Relaxed structures: WP

In WP, one P atom in 16 was replaced by B, Br or Bi. All runs used one cell of 32 atoms, in which the atoms and the lattice relaxed.

WP (Pnma), relaxed in r2SCAN+D3(BJ):
{"group": "Pnma", "cell": {"a": 5.702, "b": 3.244, "c": 6.197}, "sites": [["P", "4c", 0.1835, 0.75, 0.5666], ["W", "4c", 0.0133, 0.75, 0.1876]]}

WP (Pnma), relaxed in HSE12s+SOC:
{"group": "Pnma", "cell": {"a": 5.705, "b": 3.236, "c": 6.183}, "sites": [["P", "4c", 0.1827, 0.75, 0.5663], ["W", "4c", 0.0137, 0.75, 0.187]]}

B substituting for P in WP (Pnma), 1 in 16, relaxed in r2SCAN:
32
Lattice="-5.6961 0 -6.2155 5.6786 0 -6.1992 -5.6874 -6.5134 -0.0082" pbc="T T T"
P -1.825 -2.453 -12.011
W -0.086 -0.812 -11.252
W -2.898 -4.122 -10.509
P -4.657 -5.699 -9.732
P -6.748 -4.056 -8.899
P -1.061 -4.083 -8.892
P -1.061 -0.829 -8.89
W -2.794 -5.699 -8.151
W -2.788 -2.455 -8.163
W -8.449 -5.699 -8.147
W 0.068 -2.455 -7.366
W -5.619 -2.43 -7.374
W -5.704 -5.699 -7.316
P -3.921 -4.076 -6.627
P -3.859 -0.784 -6.611
P 1.767 -0.81 -6.619
P -1.817 -5.699 -5.81
P -1.816 -2.432 -5.804
B -7.419 -5.699 -5.742
W -5.82 -4.115 -5.069
W -0.132 -0.77 -5.061
W -0.077 -4.073 -5.045
W -2.92 -4.082 -4.27
W -2.89 -0.763 -4.302
W 2.767 -0.803 -4.262
P -4.636 -2.448 -3.555
P -4.648 -5.699 -3.522
P 1.051 -2.437 -3.546
P -1.052 -0.802 -2.685
W -2.78 -2.43 -1.955
W -5.603 -5.699 -1.174
P -3.85 -4.101 -0.404

B substituting for P in WP (Pnma), 1 in 16, relaxed in PBEsol:
32
Lattice="-5.6497 0 -6.2347 5.6327 0 -6.2187 -5.6412 -6.4255 -0.008" pbc="T T T"
P -1.827 -2.42 -12.067
W -0.079 -0.797 -11.282
W -2.873 -4.062 -10.544
P -4.639 -5.622 -9.738
P -6.674 -4 -8.943
P -1.033 -4.028 -8.936
P -1.033 -0.819 -8.935
W -8.381 -5.622 -8.165
W -2.774 -5.622 -8.169
W -2.77 -2.423 -8.182
W -5.575 -2.395 -7.402
W 0.066 -2.424 -7.394
W -5.661 -5.622 -7.348
P -3.871 -4.021 -6.628
P -3.804 -0.77 -6.613
P 1.771 -0.798 -6.62
B -7.395 -5.622 -5.798
P -1.82 -5.622 -5.844
P -1.819 -2.399 -5.84
W -5.771 -4.061 -5.078
W -0.071 -4.022 -5.055
W -0.129 -0.758 -5.07
W -2.892 -4.027 -4.291
W -2.864 -0.757 -4.318
W 2.749 -0.793 -4.283
P -4.626 -5.622 -3.517
P -4.619 -2.418 -3.548
P 1.022 -2.401 -3.54
P -1.025 -0.791 -2.709
W -2.761 -2.396 -1.955
W -5.56 -5.622 -1.181
P -3.796 -4.049 -0.387

B substituting for P in WP (Pnma), 1 in 16, relaxed in r2SCAN+D3(BJ):
32
Lattice="-5.6654 0 -6.2025 5.6484 0 -6.1865 -5.6569 -6.4689 -0.008" pbc="T T T"
P -1.823 -2.436 -11.991
W -0.083 -0.806 -11.228
W -2.883 -4.092 -10.486
P -4.641 -5.66 -9.704
P -1.046 -4.055 -8.878
P -6.703 -4.028 -8.885
P -1.046 -0.824 -8.877
W -8.403 -5.66 -8.129
W -2.78 -5.66 -8.133
W -2.774 -2.438 -8.145
W -5.589 -2.412 -7.36
W 0.068 -2.439 -7.352
W -5.672 -5.66 -7.304
P -3.891 -4.048 -6.608
P -3.827 -0.778 -6.592
P 1.766 -0.804 -6.6
P -1.815 -5.66 -5.802
P -1.815 -2.415 -5.797
B -7.395 -5.66 -5.742
W -5.789 -4.086 -5.057
W -0.075 -4.046 -5.034
W -0.132 -0.765 -5.049
W -2.904 -4.053 -4.263
W -2.875 -0.76 -4.292
W 2.753 -0.798 -4.255
P -4.631 -5.66 -3.511
P -4.62 -2.433 -3.542
P 1.036 -2.419 -3.534
P -1.038 -0.796 -2.684
W -2.765 -2.413 -1.95
W -5.573 -5.66 -1.171
P -3.818 -4.074 -0.398

B substituting for P in WP (Pnma), 1 in 16, relaxed in HSE06:
32
Lattice="-5.664 0 -6.206 5.6475 0 -6.1905 -5.6557 -6.4651 -0.0078" pbc="T T T"
P -1.83 -2.434 -12.001
W -0.083 -0.807 -11.239
W -2.887 -4.085 -10.485
P -4.647 -5.657 -9.706
P -1.039 -4.054 -8.886
P -6.694 -4.025 -8.893
P -1.039 -0.824 -8.886
W -2.771 -2.435 -8.153
W -8.401 -5.657 -8.144
W -2.776 -5.657 -8.142
W -5.586 -2.41 -7.36
W 0.07 -2.439 -7.353
W -5.667 -5.657 -7.305
P -3.884 -4.044 -6.609
P -3.814 -0.773 -6.591
P 1.772 -0.804 -6.602
P -1.82 -5.657 -5.809
P -1.821 -2.414 -5.803
B -7.402 -5.657 -5.747
W -5.79 -4.081 -5.064
W -0.134 -0.768 -5.057
W -0.075 -4.041 -5.041
W -2.906 -4.049 -4.263
W -2.878 -0.764 -4.287
W 2.75 -0.799 -4.255
P -4.638 -5.657 -3.513
P -4.628 -2.433 -3.54
P 1.028 -2.416 -3.532
P -1.031 -0.795 -2.688
W -2.762 -2.414 -1.954
W -5.567 -5.657 -1.168
P -3.806 -4.076 -0.393

B substituting for P in WP (Pnma), 1 in 16, relaxed in HSE12s+SOC:
32
Lattice="-5.6617 0 -6.1922 5.6446 0 -6.1763 -5.6531 -6.4562 -0.008" pbc="T T T"
P -1.827 -2.432 -11.972
W -0.083 -0.806 -11.214
W -2.885 -4.081 -10.461
P -4.644 -5.649 -9.687
P -6.695 -4.02 -8.872
P -1.042 -4.048 -8.864
P -1.042 -0.822 -8.864
W -8.4 -5.649 -8.127
W -2.777 -5.649 -8.124
W -2.771 -2.432 -8.134
W -5.665 -5.649 -7.289
W -5.584 -2.407 -7.344
W 0.069 -2.435 -7.336
P -3.884 -4.039 -6.596
P -3.816 -0.773 -6.578
P 1.769 -0.803 -6.588
P -1.817 -5.649 -5.794
P -1.818 -2.41 -5.788
B -7.394 -5.649 -5.73
W -5.786 -4.074 -5.054
W -0.075 -4.036 -5.03
W -0.132 -0.768 -5.046
W -2.904 -4.044 -4.253
W -2.876 -0.761 -4.277
W 2.749 -0.798 -4.245
P -4.635 -5.649 -3.507
P -4.623 -2.429 -3.533
P 1.03 -2.413 -3.525
P -1.033 -0.794 -2.68
W -2.762 -2.41 -1.95
W -5.566 -5.649 -1.166
P -3.807 -4.069 -0.394

Br substituting for P in WP (Pnma), 1 in 16, relaxed in r2SCAN:
32
Lattice="-5.8281 0 -6.1858 5.8513 0 -6.2074 -5.8397 -6.5422 0.0108" pbc="T T T"
P -1.793 -2.475 -11.959
W -0.099 -0.815 -11.228
W -3.034 -3.996 -10.41
P -4.684 -5.724 -9.75
P -4.74 -2.482 -9.663
P -6.94 -4.133 -8.858
P -1.096 -4.059 -8.884
P -1.1 -0.774 -8.868
W -8.72 -5.724 -8.164
W -2.795 -5.724 -8.148
W -2.817 -2.399 -8.114
W -5.611 -5.724 -7.424
W 0.087 -2.423 -7.361
W -5.752 -2.483 -7.35
P -3.959 -4.07 -6.635
P 1.754 -4.088 -6.625
P -4.085 -0.819 -6.615
P 1.88 -0.837 -6.646
Br -7.559 -5.724 -5.769
P -1.837 -5.724 -5.762
P -1.805 -2.432 -5.763
W -0.11 -4.092 -5.032
W -5.801 -4.016 -4.984
W 0.039 -0.89 -4.995
W -3.004 -4.054 -4.274
W 2.835 -0.852 -4.285
W -3.046 -0.91 -4.213
P -4.739 -5.724 -3.505
P -4.751 -2.425 -3.467
P -1.108 -0.848 -2.687
W -2.828 -2.507 -1.918
W -5.824 -5.724 -1.157

Br substituting for P in WP (Pnma), 1 in 16, relaxed in PBEsol:
32
Lattice="-5.7716 0 -6.2047 5.792 0 -6.224 -5.7818 -6.4561 0.0097" pbc="T T T"
P -1.801 -2.442 -12.01
W -0.099 -0.806 -11.257
W -3 -3.962 -10.447
P -4.672 -5.649 -9.762
P -4.712 -2.448 -9.683
P -6.846 -4.073 -8.901
P -1.063 -4.008 -8.926
P -1.064 -0.769 -8.91
W -8.627 -5.649 -8.18
W -2.777 -5.649 -8.166
W -2.793 -2.371 -8.136
W -5.565 -5.649 -7.442
W -5.7 -2.448 -7.376
W 0.082 -2.394 -7.385
P -3.901 -4.016 -6.635
P 1.759 -4.03 -6.628
P -4.023 -0.812 -6.618
P 1.88 -0.826 -6.645
Br -7.512 -5.649 -5.804
P -1.843 -5.649 -5.799
P -1.811 -2.4 -5.795
W -5.754 -3.983 -5.002
W -0.109 -4.037 -5.043
W 0.028 -0.86 -5.011
W -2.97 -4.008 -4.287
W 2.812 -0.835 -4.296
W -3.01 -0.88 -4.232
P -4.71 -5.649 -3.491
P -4.722 -2.394 -3.469
P -1.074 -0.834 -2.711
W -2.803 -2.471 -1.921
W -5.763 -5.649 -1.165

Br substituting for P in WP (Pnma), 1 in 16, relaxed in r2SCAN+D3(BJ):
32
Lattice="-5.7966 0 -6.1718 5.8188 0 -6.1926 -5.8077 -6.4973 0.0104" pbc="T T T"
P -1.793 -2.457 -11.936
W -0.099 -0.81 -11.202
W -3.015 -3.976 -10.389
P -4.67 -5.685 -9.723
P -4.722 -2.466 -9.639
P -1.08 -4.032 -8.868
P -1.084 -0.77 -8.852
P -6.891 -4.103 -8.842
W -8.67 -5.685 -8.141
W -2.783 -5.685 -8.127
W -2.802 -2.386 -8.097
W -5.583 -5.685 -7.404
W -5.722 -2.466 -7.334
W 0.085 -2.407 -7.344
P 1.752 -4.057 -6.607
P -3.93 -4.042 -6.614
P -4.056 -0.816 -6.597
P 1.878 -0.831 -6.624
Br -7.528 -5.685 -5.759
P -1.838 -5.685 -5.754
P -1.804 -2.416 -5.754
W -0.11 -4.063 -5.02
W -5.773 -3.995 -4.974
W 0.035 -0.878 -4.984
W -2.987 -4.029 -4.263
W 2.821 -0.844 -4.273
W -3.026 -0.897 -4.207
P -4.721 -5.685 -3.488
P -4.733 -2.407 -3.457
P -1.091 -0.841 -2.686
W -2.813 -2.487 -1.914
W -5.791 -5.685 -1.155

Br substituting for P in WP (Pnma), 1 in 16, relaxed in HSE06:
32
Lattice="-5.7921 0 -6.1784 5.8166 0 -6.2014 -5.8044 -6.4813 0.0115" pbc="T T T"
P -1.802 -2.454 -11.959
W -0.105 -0.809 -11.22
W -3.011 -3.981 -10.402
P -4.679 -5.671 -9.73
P -4.725 -2.463 -9.647
P -6.875 -4.091 -8.859
P -1.068 -4.02 -8.884
P -1.071 -0.77 -8.87
W -8.653 -5.671 -8.144
W -2.778 -5.671 -8.135
W -2.798 -2.381 -8.113
W -5.577 -5.671 -7.407
W 0.091 -2.402 -7.35
W -5.713 -2.459 -7.339
P 1.761 -4.051 -6.606
P -3.916 -4.032 -6.616
P -4.043 -0.81 -6.595
P 1.889 -0.829 -6.627
Br -7.521 -5.671 -5.775
P -1.851 -5.671 -5.768
P -1.814 -2.407 -5.769
W -0.117 -4.052 -5.03
W -5.771 -3.992 -4.981
W 0.033 -0.869 -4.993
W -2.988 -4.021 -4.265
W 2.816 -0.84 -4.276
W -3.023 -0.88 -4.212
P -4.726 -5.671 -3.475
P -4.737 -2.398 -3.457
P -1.08 -0.841 -2.694
W -2.81 -2.48 -1.923
W -5.789 -5.671 -1.149

Br substituting for P in WP (Pnma), 1 in 16, relaxed in HSE12s+SOC:
32
Lattice="-5.7878 0 -6.1608 5.8125 0 -6.1839 -5.8002 -6.4779 0.0115" pbc="T T T"
P -1.799 -2.45 -11.923
W -0.099 -0.807 -11.188
W -3.006 -3.968 -10.372
P -4.67 -5.668 -9.702
P -4.723 -2.458 -9.621
P -1.066 -4.02 -8.855
P -6.87 -4.087 -8.834
P -1.07 -0.771 -8.846
W -8.646 -5.668 -8.119
W -2.775 -5.668 -8.115
W -2.796 -2.384 -8.091
W -5.581 -5.668 -7.383
W -5.712 -2.46 -7.318
W 0.088 -2.399 -7.329
P -3.916 -4.032 -6.598
P 1.76 -4.042 -6.592
P -4.04 -0.816 -6.581
P 1.884 -0.826 -6.61
Br -7.527 -5.668 -5.756
P -1.811 -2.409 -5.75
P -1.844 -5.668 -5.749
W -0.112 -4.051 -5.016
W -5.771 -3.992 -4.968
W 0.029 -0.866 -4.979
W -2.985 -4.021 -4.25
W 2.815 -0.837 -4.262
W -3.019 -0.89 -4.2
P -4.722 -5.668 -3.47
P -4.735 -2.401 -3.449
P -1.078 -0.838 -2.683
W -2.808 -2.474 -1.919
W -5.779 -5.668 -1.146

Bi substituting for P in WP (Pnma), 1 in 16, relaxed in r2SCAN:
32
Lattice="-5.7752 0 -6.2555 5.7944 0 -6.2733 -5.7848 -6.6249 0.0089" pbc="T T T"
P -1.797 -2.456 -12.084
W -0.058 -0.831 -11.348
W -2.98 -3.979 -10.484
P -4.606 -5.797 -9.865
P -4.72 -2.514 -9.724
P -6.867 -4.186 -8.972
P -1.077 -4.101 -8.958
P -1.082 -0.783 -8.981
W -8.684 -5.797 -8.349
W -2.772 -5.797 -8.22
W -2.786 -2.44 -8.189
W -5.563 -5.797 -7.549
W -5.709 -2.53 -7.415
W 0.075 -2.438 -7.424
P -3.925 -4.133 -6.707
P 1.748 -4.124 -6.724
P -4.037 -0.845 -6.715
P 1.86 -0.835 -6.716
Bi -7.596 -5.797 -5.826
P -1.782 -5.797 -5.812
P -1.807 -2.513 -5.819
W -0.068 -4.137 -5.084
W 0.048 -1.028 -5.055
W -5.737 -3.941 -5.047
W -2.99 -4.129 -4.326
W 2.795 -0.839 -4.335
W -2.99 -0.99 -4.219
P -4.774 -5.797 -3.634
P -4.729 -2.455 -3.459
P -1.086 -0.868 -2.693
W -2.796 -2.529 -1.925
W -5.738 -5.797 -1.189

Bi substituting for P in WP (Pnma), 1 in 16, relaxed in PBEsol:
32
Lattice="-5.7273 0 -6.2727 5.7442 0 -6.2886 -5.7358 -6.5382 0.008" pbc="T T T"
P -1.805 -2.425 -12.132
W -0.06 -0.82 -11.372
W -2.955 -3.93 -10.517
P -4.595 -5.721 -9.877
P -4.698 -2.485 -9.732
P -6.789 -4.132 -9.012
P -1.043 -4.047 -9.001
P -1.053 -0.772 -9.02
W -8.62 -5.721 -8.364
W -2.749 -5.721 -8.244
W -2.764 -2.408 -8.206
W -5.517 -5.721 -7.57
W 0.067 -2.404 -7.451
W -5.669 -2.5 -7.443
P -3.872 -4.08 -6.712
P 1.75 -4.064 -6.721
P -3.985 -0.839 -6.714
P 1.863 -0.824 -6.72
Bi -7.542 -5.721 -5.858
P -1.813 -2.479 -5.851
P -1.798 -5.721 -5.85
W -0.068 -4.084 -5.092
W -5.687 -3.891 -5.051
W 0.049 -1.013 -5.059
W 2.774 -0.827 -4.35
W -2.961 -4.077 -4.342
W -2.964 -0.974 -4.236
P -4.758 -5.721 -3.623
P -4.707 -2.419 -3.451
P -1.051 -0.857 -2.721
W -2.773 -2.495 -1.926
W -5.693 -5.721 -1.195

Bi substituting for P in WP (Pnma), 1 in 16, relaxed in r2SCAN+D3(BJ):
32
Lattice="-5.7453 0 -6.2415 5.7637 0 -6.2587 -5.7545 -6.5782 0.0086" pbc="T T T"
P -1.797 -2.44 -12.061
W -0.06 -0.825 -11.321
W -2.966 -3.957 -10.461
P -4.597 -5.756 -9.838
P -4.702 -2.497 -9.699
P -6.822 -4.156 -8.956
P -1.068 -0.778 -8.964
P -1.06 -4.072 -8.945
W -8.64 -5.756 -8.328
W -2.757 -5.756 -8.204
W -2.772 -2.424 -8.17
W -5.534 -5.756 -7.528
W -5.681 -2.512 -7.401
W 0.073 -2.421 -7.41
P -3.896 -4.104 -6.687
P 1.748 -4.094 -6.701
P -4.007 -0.84 -6.693
P 1.859 -0.83 -6.696
Bi -7.562 -5.756 -5.82
P -1.786 -5.756 -5.808
P -1.806 -2.493 -5.81
W -0.069 -4.109 -5.071
W -5.708 -3.918 -5.033
W 0.047 -1.016 -5.042
W -2.972 -4.102 -4.318
W 2.782 -0.831 -4.326
W -2.975 -0.977 -4.211
P -4.758 -5.756 -3.617
P -4.712 -2.437 -3.448
P -1.069 -0.862 -2.695
W -2.781 -2.51 -1.92
W -5.709 -5.756 -1.187

Bi substituting for P in WP (Pnma), 1 in 16, relaxed in HSE06:
32
Lattice="-5.7469 0 -6.2455 5.7646 0 -6.262 -5.7558 -6.5654 0.0082" pbc="T T T"
P -1.808 -2.434 -12.071
W -0.066 -0.823 -11.332
W -2.971 -3.963 -10.465
P -4.614 -5.745 -9.838
P -4.711 -2.498 -9.7
P -6.817 -4.149 -8.967
P -1.05 -4.061 -8.955
P -1.061 -0.775 -8.975
W -8.64 -5.745 -8.334
W -2.757 -5.745 -8.212
W -2.77 -2.424 -8.181
W -5.534 -5.745 -7.528
W -5.679 -2.508 -7.4
W 0.077 -2.416 -7.408
P -3.888 -4.097 -6.687
P 1.758 -4.083 -6.699
P -3.998 -0.841 -6.691
P 1.868 -0.827 -6.695
Bi -7.561 -5.745 -5.83
P -1.796 -5.745 -5.819
P -1.817 -2.49 -5.817
W -0.074 -4.101 -5.078
W -5.712 -3.909 -5.04
W 0.044 -1.015 -5.048
W -2.978 -4.099 -4.318
W 2.778 -0.825 -4.326
W -2.98 -0.961 -4.212
P -4.77 -5.745 -3.613
P -4.72 -2.426 -3.446
P -1.059 -0.863 -2.701
W -2.779 -2.5 -1.927
W -5.705 -5.745 -1.186

Bi substituting for P in WP (Pnma), 1 in 16, relaxed in HSE12s+SOC:
32
Lattice="-5.7491 0 -6.2247 5.7679 0 -6.242 -5.7585 -6.5585 0.0087" pbc="T T T"
P -1.804 -2.433 -12.03
W -0.064 -0.82 -11.295
W -2.973 -3.956 -10.431
P -4.616 -5.739 -9.804
P -4.709 -2.491 -9.674
P -6.821 -4.144 -8.933
P -1.053 -4.057 -8.925
P -1.062 -0.775 -8.942
W -8.642 -5.739 -8.304
W -2.756 -5.739 -8.187
W -2.774 -2.42 -8.155
W -5.537 -5.739 -7.496
W -5.683 -2.505 -7.377
W 0.075 -2.414 -7.385
P -3.891 -4.092 -6.666
P 1.756 -4.077 -6.679
P -4.003 -0.842 -6.67
P 1.867 -0.827 -6.675
Bi -7.566 -5.739 -5.806
P -1.798 -5.739 -5.8
P -1.813 -2.485 -5.796
W -0.073 -4.099 -5.061
W -5.716 -3.91 -5.025
W 0.042 -1.009 -5.034
W -2.974 -4.095 -4.303
W 2.785 -0.824 -4.311
W -2.982 -0.963 -4.198
P -4.763 -5.739 -3.604
P -4.719 -2.428 -3.441
P -1.062 -0.862 -2.692
W -2.783 -2.499 -1.921
W -5.708 -5.739 -1.18
